Relaxed structures: ScCd3InO6

In ScCd3InO6, one Cd atom in 12 (site 2 of 3) was replaced by Na, Zn or Au. All runs used one cell of 44 atoms, in which the atoms and the lattice relaxed.

Na substituting for Cd (site 2 of 3) in ScCd3InO6 (R3m), 1 in 12, spin-polarized, relaxed in r2SCAN:
{"group": "R3m", "cell": {"a": 6.971, "c": 45.76}, "sites": [["Cd", "3a", 0, 0, 0.1336], ["Cd", "3a", 0, 0, 0.2622], ["Cd", "9b", 0.1667, 0.3335, 0.4666], ["Cd", "9b", 0.1668, 0.3336, 0.5949], ["Cd", "9b", 0.1678, 0.3357, 0.0679], ["In", "3a", 0, 0, 0.9979], ["In", "9b", 0.1683, 0.3365, 0.3317], ["Na", "3a", 0, 0, 0.7341], ["O", "3a", 0, 0, 0.0858], ["O", "3a", 0, 0, 0.1974], ["O", "3a", 0, 0, 0.3099], ["O", "3a", 0, 0, 0.6854], ["O", "3a", 0, 0, 0.8182], ["O", "3a", 0, 0, 0.9099], ["O", "9b", 0.0001, 0.5, 0.1975], ["O", "9b", 0.0001, 0.5001, 0.8183], ["O", "9b", 0.001, 0.5005, 0.9101], ["O", "9b", 0.001, 0.5005, 0.6869], ["O", "9b", 0.0073, 0.5036, 0.0863], ["O", "9b", 0.1686, 0.3371, 0.6425], ["Sc", "3a", 0, 0, 0.8644], ["Sc", "9b", 0.0002, 0.5001, 0.8644]]}

Na substituting for Cd (site 2 of 3) in ScCd3InO6 (R3m), 1 in 12, spin-polarized, relaxed in PBEsol:
{"group": "R3m", "cell": {"a": 6.95, "c": 45.645}, "sites": [["Cd", "3a", 0, 0, 0.1335], ["Cd", "3a", 0, 0, 0.2622], ["Cd", "9b", 0.0002, 0.5001, 0.1332], ["Cd", "9b", 0.1669, 0.3338, 0.595], ["Cd", "9b", 0.1682, 0.3364, 0.068], ["In", "3a", 0, 0, 0.998], ["In", "9b", 0.1683, 0.3365, 0.3317], ["Na", "3a", 0, 0, 0.7342], ["O", "3a", 0, 0, 0.0857], ["O", "3a", 0, 0, 0.1974], ["O", "3a", 0, 0, 0.3098], ["O", "3a", 0, 0, 0.6854], ["O", "3a", 0, 0, 0.8181], ["O", "3a", 0, 0, 0.9098], ["O", "9b", 0.0001, 0.5001, 0.1974], ["O", "9b", 0.0005, 0.5003, 0.8183], ["O", "9b", 0.0009, 0.5004, 0.9101], ["O", "9b", 0.0009, 0.5004, 0.6871], ["O", "9b", 0.0078, 0.5039, 0.0864], ["O", "9b", 0.1687, 0.3374, 0.6424], ["Sc", "3a", 0, 0, 0.8643], ["Sc", "9b", 0.0002, 0.5001, 0.8644]]}

Na substituting for Cd (site 2 of 3) in ScCd3InO6 (R3m), 1 in 12, spin-polarized, relaxed in r2SCAN+rVV10:
{"group": "R3m", "cell": {"a": 6.948, "c": 45.625}, "sites": [["Cd", "3a", 0, 0, 0.1336], ["Cd", "3a", 0, 0, 0.2623], ["Cd", "9b", 0.1668, 0.3335, 0.595], ["Cd", "9b", 0.1668, 0.3337, 0.4665], ["Cd", "9b", 0.1678, 0.3357, 0.0679], ["In", "3a", 0, 0, 0.998], ["In", "9b", 0.1683, 0.3365, 0.3317], ["Na", "3a", 0, 0, 0.7341], ["O", "3a", 0, 0, 0.0858], ["O", "3a", 0, 0, 0.1974], ["O", "3a", 0, 0, 0.31], ["O", "3a", 0, 0, 0.6855], ["O", "3a", 0, 0, 0.8182], ["O", "3a", 0, 0, 0.91], ["O", "9b", 0.0001, 0.5, 0.1975], ["O", "9b", 0.0011, 0.5005, 0.6869], ["O", "9b", 0.0011, 0.5005, 0.9101], ["O", "9b", 0.0064, 0.5032, 0.0862], ["O", "9b", 0.1667, 0.3334, 0.1516], ["O", "9b", 0.1685, 0.3369, 0.6425], ["Sc", "3a", 0, 0, 0.8644], ["Sc", "9b", 0.0001, 0.5001, 0.8644]]}

Na substituting for Cd (site 2 of 3) in ScCd3InO6 (R3m), 1 in 12, spin-polarized, relaxed in HSE06 (doubtful):
{"group": "R3m", "cell": {"a": 6.973, "c": 45.66}, "sites": [["Cd", "3a", 0, 0, 0.1338], ["Cd", "3a", 0, 0, 0.2621], ["Cd", "9b", 0, 0.5, 0.1334], ["Cd", "9b", 0.1669, 0.3339, 0.5949], ["Cd", "9b", 0.1682, 0.3363, 0.0681], ["In", "3a", 0, 0, 0.9979], ["In", "9b", 0.1682, 0.3365, 0.3317], ["Na", "3a", 0, 0, 0.734], ["O", "3a", 0, 0, 0.0857], ["O", "3a", 0, 0, 0.1973], ["O", "3a", 0, 0, 0.3099], ["O", "3a", 0, 0, 0.6851], ["O", "3a", 0, 0, 0.818], ["O", "3a", 0, 0, 0.9099], ["O", "9b", 0.0002, 0.5001, 0.1974], ["O", "9b", 0.0004, 0.5002, 0.8181], ["O", "9b", 0.0009, 0.5004, 0.9102], ["O", "9b", 0.0009, 0.5005, 0.6869], ["O", "9b", 0.0081, 0.504, 0.0864], ["O", "9b", 0.1688, 0.3376, 0.6425], ["Sc", "3a", 0, 0, 0.8644], ["Sc", "9b", 0.0001, 0.5001, 0.8645]]}

Zn substituting for Cd (site 2 of 3) in ScCd3InO6 (R3m), 1 in 12, relaxed in r2SCAN:
{"group": "R3m", "cell": {"a": 6.973, "c": 45.187}, "sites": [["Cd", "3a", 0, 0, 0.7378], ["Cd", "3a", 0, 0, 0.8654], ["Cd", "9b", 0.0006, 0.5003, 0.2644], ["Cd", "9b", 0.0048, 0.5024, 0.868], ["Cd", "9b", 0.1675, 0.335, 0.0716], ["In", "3a", 0, 0, 0.0014], ["In", "9b", 0.001, 0.5005, 0.0006], ["O", "3a", 0, 0, 0.0892], ["O", "3a", 0, 0, 0.1819], ["O", "3a", 0, 0, 0.3101], ["O", "3a", 0, 0, 0.6896], ["O", "3a", 0, 0, 0.8037], ["O", "3a", 0, 0, 0.9136], ["O", "9b", 0.0001, 0.5, 0.8025], ["O", "9b", 0.0065, 0.5033, 0.1828], ["O", "9b", 0.0267, 0.5133, 0.9167], ["O", "9b", 0.1672, 0.3344, 0.646], ["O", "9b", 0.1674, 0.3347, 0.4232], ["O", "9b", 0.1684, 0.3369, 0.023], ["Sc", "3a", 0, 0, 0.1356], ["Sc", "9b", 0.001, 0.5005, 0.1363], ["Zn", "3a", 0, 0, 0.266]]}

Zn substituting for Cd (site 2 of 3) in ScCd3InO6 (R3m), 1 in 12, relaxed in PBEsol:
{"group": "R3m", "cell": {"a": 6.951, "c": 45.089}, "sites": [["Cd", "3a", 0, 0, 0.7378], ["Cd", "3a", 0, 0, 0.8655], ["Cd", "9b", 0.0009, 0.5004, 0.2644], ["Cd", "9b", 0.0046, 0.5023, 0.868], ["Cd", "9b", 0.1675, 0.335, 0.0715], ["In", "3a", 0, 0, 0.0014], ["In", "9b", 0.001, 0.5005, 0.0006], ["O", "3a", 0, 0, 0.0893], ["O", "3a", 0, 0, 0.1819], ["O", "3a", 0, 0, 0.31], ["O", "3a", 0, 0, 0.6897], ["O", "3a", 0, 0, 0.8036], ["O", "3a", 0, 0, 0.9136], ["O", "9b", 0, 0.5, 0.8026], ["O", "9b", 0.0064, 0.5032, 0.1828], ["O", "9b", 0.0264, 0.5132, 0.9166], ["O", "9b", 0.1672, 0.3344, 0.6459], ["O", "9b", 0.1673, 0.3346, 0.4233], ["O", "9b", 0.1684, 0.3367, 0.0231], ["Sc", "3a", 0, 0, 0.1357], ["Sc", "9b", 0.0009, 0.5004, 0.1363], ["Zn", "3a", 0, 0, 0.2659]]}

Zn substituting for Cd (site 2 of 3) in ScCd3InO6 (R3m), 1 in 12, relaxed in r2SCAN+rVV10:
{"group": "R3m", "cell": {"a": 6.951, "c": 45.041}, "sites": [["Cd", "3a", 0, 0, 0.7378], ["Cd", "3a", 0, 0, 0.8653], ["Cd", "9b", 0.0007, 0.5004, 0.2644], ["Cd", "9b", 0.005, 0.5025, 0.8681], ["Cd", "9b", 0.1676, 0.3351, 0.0715], ["In", "3a", 0, 0, 0.0014], ["In", "9b", 0.001, 0.5005, 0.0005], ["O", "3a", 0, 0, 0.0891], ["O", "3a", 0, 0, 0.1819], ["O", "3a", 0, 0, 0.3101], ["O", "3a", 0, 0, 0.6895], ["O", "3a", 0, 0, 0.8038], ["O", "3a", 0, 0, 0.9135], ["O", "9b", 0.0001, 0.5, 0.8025], ["O", "9b", 0.0069, 0.5035, 0.1829], ["O", "9b", 0.0271, 0.5135, 0.9168], ["O", "9b", 0.1673, 0.3345, 0.646], ["O", "9b", 0.1674, 0.3348, 0.4232], ["O", "9b", 0.1684, 0.3368, 0.023], ["Sc", "3a", 0, 0, 0.1356], ["Sc", "9b", 0.001, 0.5005, 0.1363], ["Zn", "3a", 0, 0, 0.2661]]}

Zn substituting for Cd (site 2 of 3) in ScCd3InO6 (R3m), 1 in 12, relaxed in HSE06:
{"group": "R3m", "cell": {"a": 6.973, "c": 45.135}, "sites": [["Cd", "3a", 0, 0, 0.1345], ["Cd", "3a", 0, 0, 0.262], ["Cd", "9b", 0.0015, 0.5007, 0.2616], ["Cd", "9b", 0.1668, 0.3336, 0.0688], ["Cd", "9b", 0.1688, 0.3377, 0.4656], ["In", "3a", 0, 0, 0.9986], ["In", "9b", 0.1672, 0.3344, 0.3326], ["O", "3a", 0, 0, 0.0862], ["O", "3a", 0, 0, 0.1964], ["O", "3a", 0, 0, 0.3103], ["O", "3a", 0, 0, 0.6898], ["O", "3a", 0, 0, 0.8181], ["O", "3a", 0, 0, 0.9108], ["O", "9b", 0.001, 0.5005, 0.6872], ["O", "9b", 0.0011, 0.5006, 0.9102], ["O", "9b", 0.0034, 0.5017, 0.3103], ["O", "9b", 0.1667, 0.3334, 0.5308], ["O", "9b", 0.1694, 0.3387, 0.1505], ["O", "9b", 0.1787, 0.3575, 0.4168], ["Sc", "3a", 0, 0, 0.8643], ["Sc", "9b", 0.1671, 0.3342, 0.1971], ["Zn", "3a", 0, 0, 0.7343]]}

Au substituting for Cd (site 2 of 3) in ScCd3InO6 (R3m), 1 in 12, spin-polarized, relaxed in r2SCAN:
44
Lattice="-6.9853 0 0 3.4927 -6.0487 -0.0797 3.4927 -1.8132 15.1436" pbc="T T T"
O -1.74 -5.183 0.856
O 1.738 -5.183 0.856
O -3.494 -2.36 0.943
O -0.001 -2.152 0.867
Au -3.494 -1.37 2.722
Cd -1.78 -4.83 3.037
Cd 1.778 -4.83 3.037
Cd -0.001 -1.846 3.049
O 3.492 -5.902 3.829
O -1.809 -2.811 3.785
O 1.807 -2.811 3.785
O -0.001 -5.867 3.95
Cd 3.492 -5.891 6.011
Cd -1.773 -2.832 5.959
Cd 1.771 -2.832 5.959
Cd -0.001 -5.893 6.125
O -1.765 -4.842 6.83
O 1.763 -4.842 6.83
O -3.494 -1.89 6.908
O -0.001 -1.888 6.851
O -0.001 -5.91 8.906
O 3.492 -5.915 8.91
Sc -1.752 -4.895 8.92
Sc 1.749 -4.895 8.92
Sc -0.001 -1.885 8.945
O -1.746 -2.885 8.982
O 1.744 -2.885 8.982
Sc -3.494 -1.888 8.988
O -1.746 -4.927 11.024
O 1.744 -4.927 11.024
O -3.494 -1.916 11.093
O -0.001 -1.906 11.061
Cd 3.492 -5.951 11.802
Cd -0.001 -5.948 11.816
Cd -1.735 -2.927 11.872
Cd 1.733 -2.927 11.872
O -0.001 -5.985 14.008
O 3.492 -5.968 14.002
O -1.708 -2.951 14.082
O 1.706 -2.951 14.082
In 1.759 -4.99 15.021
In 5.224 -4.99 15.021
In -0.001 -1.928 15.071
In 3.492 -1.945 15.07

Au substituting for Cd (site 2 of 3) in ScCd3InO6 (R3m), 1 in 12, spin-polarized, relaxed in r2SCAN+rVV10:
44
Lattice="-6.9595 0 0 3.4797 -6.0294 -0.0896 3.4797 -1.7819 15.0795" pbc="T T T"
O -1.737 -5.185 0.85
O 1.735 -5.185 0.85
O -0.001 -2.166 0.866
O -3.481 -2.383 0.952
Au -3.481 -1.351 2.702
Cd -1.775 -4.788 3.014
Cd 1.773 -4.788 3.014
Cd -0.001 -1.817 3.032
O 3.479 -5.864 3.802
O -1.815 -2.773 3.755
O 1.813 -2.773 3.755
O -0.001 -5.826 3.912
Cd -1.769 -2.798 5.922
Cd 1.767 -2.798 5.922
Cd 3.479 -5.851 5.975
Cd -0.001 -5.852 6.082
O -1.758 -4.802 6.789
O 1.756 -4.802 6.789
O -0.001 -1.865 6.815
O -3.481 -1.862 6.875
O -0.001 -5.873 8.861
O 3.479 -5.88 8.86
Sc -1.745 -4.861 8.874
Sc 1.743 -4.861 8.874
O -1.74 -2.859 8.941
O 1.738 -2.859 8.941
Sc -3.481 -1.863 8.95
Sc -0.001 -1.863 8.904
O -1.741 -4.896 10.972
O 1.739 -4.896 10.972
O -3.481 -1.895 11.049
O -0.001 -1.886 11.013
Cd -0.001 -5.914 11.761
Cd 3.479 -5.92 11.75
Cd -1.728 -2.905 11.826
Cd 1.726 -2.905 11.826
O -0.001 -5.952 13.944
O 3.479 -5.94 13.94
O -1.7 -2.931 14.027
O 1.698 -2.931 14.027
In 1.752 -4.964 14.956
In 5.205 -4.964 14.956
In -0.001 -1.913 15.017
In 3.479 -1.929 15.009
